Relaxed structures: NaSrGaF6

In NaSrGaF6, every Ga atom was replaced by Al, Sc or In. Each began in the structure of NaSrGaF6, and the atoms and the lattice relaxed within its symmetry.

NaSrGaF6 (P312), relaxed in LDA (Quantum ESPRESSO):
{"group": "P312", "cell": {"a": 5.393, "c": 4.936}, "sites": [["F", "6l", 0.3782, 0.0459, 0.7825], ["Ga", "1e", "2/3", "1/3", 0], ["Na", "1a", 0, 0, 0], ["Sr", "1d", "1/3", "2/3", 0.5]]}

NaSrGaF6 (P312), relaxed in MS-PBEl (VASP):
{"group": "P312", "cell": {"a": 5.547, "c": 5.16}, "sites": [["F", "6l", 0.3817, 0.0483, 0.7874], ["Ga", "1e", "2/3", "1/3", 0], ["Na", "1a", 0, 0, 0], ["Sr", "1d", "1/3", "2/3", 0.5]]}

NaSrGaF6 (P312), relaxed in optB88-vdW (SIESTA):
{"group": "P312", "cell": {"a": 5.534, "c": 5.051}, "sites": [["F", "6l", 0.3758, 0.0473, 0.7815], ["Ga", "1e", "2/3", "1/3", 0], ["Na", "1a", 0, 0, 0], ["Sr", "1d", "1/3", "2/3", 0.5]]}

NaSrAlF6 (P312), relaxed in PBEsol (our DFT code) (doubtful: two programs disagree under PBEsol):
{"group": "P312", "cell": {"a": 5.402, "c": 4.965}, "sites": [["Al", "1e", "2/3", "1/3", 0], ["F", "6l", 0.3907, 0.0553, 0.7898], ["Na", "1a", 0, 0, 0], ["Sr", "1d", "1/3", "2/3", 0.5]]}

NaSrAlF6 (P312), relaxed in r2SCAN (our DFT code) (doubtful: two programs disagree under PBEsol):
{"group": "P312", "cell": {"a": 5.387, "c": 4.981}, "sites": [["Al", "1e", "2/3", "1/3", 0], ["F", "6l", 0.3901, 0.057, 0.7912], ["Na", "1a", 0, 0, 0], ["Sr", "1d", "1/3", "2/3", 0.5]]}

NaSrAlF6 (P312), relaxed in LDA (Quantum ESPRESSO):
{"group": "P312", "cell": {"a": 5.323, "c": 4.867}, "sites": [["Al", "1e", "2/3", "1/3", 0], ["F", "6l", 0.3885, 0.0546, 0.7879], ["Na", "1a", 0, 0, 0], ["Sr", "1d", "1/3", "2/3", 0.5]]}

NaSrAlF6 (P312), relaxed in MS-PBEl (VASP):
{"group": "P312", "cell": {"a": 5.479, "c": 5.062}, "sites": [["Al", "1e", "2/3", "1/3", 0], ["F", "6l", 0.3922, 0.0577, 0.7926], ["Na", "1a", 0, 0, 0], ["Sr", "1d", "1/3", "2/3", 0.5]]}

NaSrAlF6 (P312), relaxed in optB88-vdW (SIESTA):
{"group": "P312", "cell": {"a": 5.45, "c": 4.976}, "sites": [["Al", "1e", "2/3", "1/3", 0], ["F", "6l", 0.3857, 0.056, 0.7866], ["Na", "1a", 0, 0, 0], ["Sr", "1d", "1/3", "2/3", 0.5]]}

NaSrScF6 (P312), relaxed in PBEsol (our DFT code) (doubtful: two programs disagree under PBEsol):
{"group": "P312", "cell": {"a": 5.616, "c": 5.081}, "sites": [["F", "6l", 0.3687, 0.0346, 0.779], ["Na", "1a", 0, 0, 0], ["Sc", "1e", "2/3", "1/3", 0], ["Sr", "1d", "1/3", "2/3", 0.5]]}

NaSrScF6 (P312), relaxed in r2SCAN (our DFT code) (doubtful: two programs disagree under PBEsol):
{"group": "P312", "cell": {"a": 5.61, "c": 5.103}, "sites": [["F", "6l", 0.366, 0.0354, 0.7795], ["Na", "1a", 0, 0, 0], ["Sc", "1e", "2/3", "1/3", 0], ["Sr", "1d", "1/3", "2/3", 0.5]]}

NaSrScF6 (P312), relaxed in LDA (Quantum ESPRESSO):
{"group": "P312", "cell": {"a": 5.528, "c": 4.967}, "sites": [["F", "6l", 0.3654, 0.0342, 0.7772], ["Na", "1a", 0, 0, 0], ["Sc", "1e", "2/3", "1/3", 0], ["Sr", "1d", "1/3", "2/3", 0.5]]}

NaSrScF6 (P312), relaxed in MS-PBEl (VASP):
{"group": "P312", "cell": {"a": 5.711, "c": 5.209}, "sites": [["F", "6l", 0.3686, 0.0353, 0.7809], ["Na", "1a", 0, 0, 0], ["Sc", "1e", "2/3", "1/3", 0], ["Sr", "1d", "1/3", "2/3", 0.5]]}

NaSrScF6 (P312), relaxed in optB88-vdW (SIESTA):
{"group": "P312", "cell": {"a": 5.675, "c": 5.054}, "sites": [["F", "6l", 0.3658, 0.0374, 0.7763], ["Na", "1a", 0, 0, 0], ["Sc", "1e", "2/3", "1/3", 0], ["Sr", "1d", "1/3", "2/3", 0.5]]}

NaSrInF6 (P312), relaxed in PBEsol (our DFT code):
{"group": "P312", "cell": {"a": 5.684, "c": 5.121}, "sites": [["F", "6l", 0.3602, 0.0273, 0.775], ["In", "1e", "2/3", "1/3", 0], ["Na", "1a", 0, 0, 0], ["Sr", "1d", "1/3", "2/3", 0.5]]}

NaSrInF6 (P312), relaxed in LDA (Quantum ESPRESSO):
{"group": "P312", "cell": {"a": 5.592, "c": 4.996}, "sites": [["F", "6l", 0.3575, 0.0274, 0.7736], ["In", "1e", "2/3", "1/3", 0], ["Na", "1a", 0, 0, 0], ["Sr", "1d", "1/3", "2/3", 0.5]]}

NaSrInF6 (P312), relaxed in MS-PBEl (VASP):
{"group": "P312", "cell": {"a": 5.759, "c": 5.261}, "sites": [["F", "6l", 0.3615, 0.0292, 0.7779], ["In", "1e", "2/3", "1/3", 0], ["Na", "1a", 0, 0, 0], ["Sr", "1d", "1/3", "2/3", 0.5]]}

NaSrInF6 (P312), relaxed in optB88-vdW (SIESTA):
{"group": "P312", "cell": {"a": 5.759, "c": 5.08}, "sites": [["F", "6l", 0.3551, 0.0287, 0.7712], ["In", "1e", "2/3", "1/3", 0], ["Na", "1a", 0, 0, 0], ["Sr", "1d", "1/3", "2/3", 0.5]]}

NaSrInF6 (P312), held on the lattice of NaSrGaF6, relaxed in HSE06 (our DFT code):
{"group": "P312", "cell": {"a": 5.492, "c": 5.08}, "sites": [["F", "6l", 0.3524, 0.029, 0.7711], ["In", "1e", "2/3", "1/3", 0], ["Na", "1a", 0, 0, 0], ["Sr", "1d", "1/3", "2/3", 0.5]]}

NaSrInF6 (P312), held on the lattice of NaSrGaF6, relaxed in PBEsol (our DFT code):
{"group": "P312", "cell": {"a": 5.478, "c": 5.04}, "sites": [["F", "6l", 0.3508, 0.0283, 0.7683], ["In", "1e", "2/3", "1/3", 0], ["Na", "1a", 0, 0, 0], ["Sr", "1d", "1/3", "2/3", 0.5]]}

NaSrInF6 (P312), held on the lattice of NaSrGaF6, relaxed in r2SCAN (our DFT code):
{"group": "P312", "cell": {"a": 5.461, "c": 5.055}, "sites": [["F", "6l", 0.3495, 0.0301, 0.769], ["In", "1e", "2/3", "1/3", 0], ["Na", "1a", 0, 0, 0], ["Sr", "1d", "1/3", "2/3", 0.5]]}

NaSrInF6 (P312), held on the lattice of NaSrGaF6, relaxed in LDA (Quantum ESPRESSO):
{"group": "P312", "cell": {"a": 5.393, "c": 4.936}, "sites": [["F", "6l", 0.3489, 0.0296, 0.7659], ["In", "1e", "2/3", "1/3", 0], ["Na", "1a", 0, 0, 0], ["Sr", "1d", "1/3", "2/3", 0.5]]}

NaSrInF6 (P312), held on the lattice of NaSrGaF6, relaxed in MS-PBEl (VASP):
{"group": "P312", "cell": {"a": 5.548, "c": 5.159}, "sites": [["F", "6l", 0.3522, 0.0291, 0.7714], ["In", "1e", "2/3", "1/3", 0], ["Na", "1a", 0, 0, 0], ["Sr", "1d", "1/3", "2/3", 0.5]]}

NaSrInF6 (P312), held on the lattice of NaSrGaF6, relaxed in optB88-vdW (SIESTA):
{"group": "P312", "cell": {"a": 5.534, "c": 5.051}, "sites": [["F", "6l", 0.3462, 0.0303, 0.7646], ["In", "1e", "2/3", "1/3", 0], ["Na", "1a", 0, 0, 0], ["Sr", "1d", "1/3", "2/3", 0.5]]}
